NbRu4Mo5 (P4/mmm)

This crystal was modelled from TaW4Mo5 (P4/mmm) by replacing Ta by Nb, then replacing W by Ru.

r2SCAN: meta-GGA DFT (VASP), gave the structure
HSE06: hybrid DFT (VASP), at the r2SCAN geometry
PBEsol: plane-wave DFT (VASP), relaxed for itself
PET-OMat-S: machine-learned potential, relaxed for itself

Computing times, on virtual CPUs of a shared Intel Xeon server
Method | k-points | One run
r2SCAN (VASP) | 10×10×2 | 4.5 min on 8 CPUs
PBEsol (VASP) | 10×10×2 | 1.8 min on 4 CPUs
rSCAN (VASP) | 10×10×2 | 8.3 min on 2 CPUs
HSE06 (VASP) | 10×10×2 | 73 min on 16 CPUs
PET-OMat-S | n/a | under 1 s on 1 CPU
One run is the wall time to compute the 10-atom cell from scratch, at fixed geometry with those k-points, plus any analysis of its bands, orbitals and charges, which differs between methods. HSE06 (VASP) takes its exact exchange from every second k-point along each axis.

A machine-learned potential finds that this structure, once disturbed, distorts and gains at least 146 meV per atom. HSE06 tends to make a metal's bands too wide and its moments too large, so a GGA is often nearer to measurement. The density of states is a broadened average over interpolated bands, and can be 20% or more from the value at the Fermi level itself.

The crystal is tetragonal (P4/mmm). Its primitive cell in extended XYZ format, in Å:
10
Lattice="0 3.2195 0 0 0 3.2195 14.7307 0 0" pbc="T T T"
Mo 7.365 1.61 1.61
Mo 1.584 1.61 1.61
Mo 13.146 1.61 1.61
Mo 4.646 1.61 1.61
Mo 10.085 1.61 1.61
Nb 0 0 0
Ru 3.077 0 0
Ru 11.654 0 0
Ru 5.879 0 0
Ru 8.852 0 0

Property | Method and value
Formation energy (eV/atom) | r2SCAN gives 0.210, PBEsol gives 0.216, PET-OMat-S gives 0.207
Volume per atom (Å³) | r2SCAN gives 15.27, PBEsol gives 14.95, PET-OMat-S gives 15.44
Density of states at E_F (states/eV per atom) | r2SCAN gives 1.17, HSE06 gives 0.63, PBEsol gives 1.26

It has no band gap in r2SCAN, and the states at the Fermi level are mainly Mo d and Ru d. It has none in HSE06 either.

At 0 K, PET-OMat-S finds it unstable against strain. In r2SCAN it is unstable against its elements.